Relaxed structures: CaIrFeGe2

Films of CaIrFeGe2 with (100) faces were cut to different thicknesses. Each has the bulk's composition, and bare surfaces. The in-plane lattice was held at the bulk's, and all atoms relaxed.

The (100) surface of CaIrFeGe2 (I-4m2), 4.1 Å film, spin-polarized, relaxed in PBEsol:
10
Lattice="10.2642 0 0 0 4.0575 0 0 0 15.0289" pbc="T T F"
Ge 1.171 2.029 5.857
Fe 2.395 0 6.419
Ge 8.874 2.029 6.401
Ca 5.399 2.029 6.761
Ir 7.821 0 7.226
Ir 2.689 2.029 7.803
Ca 0.267 0 8.268
Ge 3.742 0 8.628
Fe 7.527 2.029 8.61
Ge 6.304 0 9.172

The (100) surface of CaIrFeGe2 (I-4m2), 6.1 Å film, spin-polarized, relaxed in PBEsol:
15
Lattice="10.2642 0 0 0 4.0575 0 0 0 17.0578" pbc="T T F"
Ge 1.316 2.029 6.347
Ge 8.956 2.029 6.252
Ca 5.241 2.029 6.477
Ir 7.789 0 6.678
Fe 2.379 0 6.829
Ge 3.946 0 8.529
Ge 6.343 0 8.529
Ca 10.21 0 8.529
Ir 2.554 2.029 8.529
Fe 7.699 2.029 8.529
Fe 2.379 0 10.229
Ir 7.789 0 10.38
Ca 5.241 2.029 10.581
Ge 1.316 2.029 10.711
Ge 8.956 2.029 10.806

The (100) surface of CaIrFeGe2 (I-4m2), 8.1 Å film, spin-polarized, relaxed in PBEsol:
20
Lattice="10.2642 0 0 0 4.0575 0 0 0 19.0867" pbc="T T F"
Ge 1.329 2.029 6.211
Ge 8.91 2.029 6.226
Ca 5.245 2.029 6.576
Fe 2.447 0 6.792
Ir 7.752 0 6.756
Ca 10.237 0 8.344
Ir 2.563 2.029 8.378
Fe 7.679 2.029 8.47
Ge 3.907 0 8.679
Ge 6.384 0 8.702
Ge 1.252 2.029 10.384
Ge 9.039 2.029 10.408
Fe 2.547 0 10.617
Ir 7.695 0 10.709
Ca 5.105 2.029 10.743
Ir 2.62 2.029 12.331
Fe 7.579 2.029 12.295
Ca 0.113 0 12.511
Ge 3.778 0 12.861
Ge 6.461 0 12.875
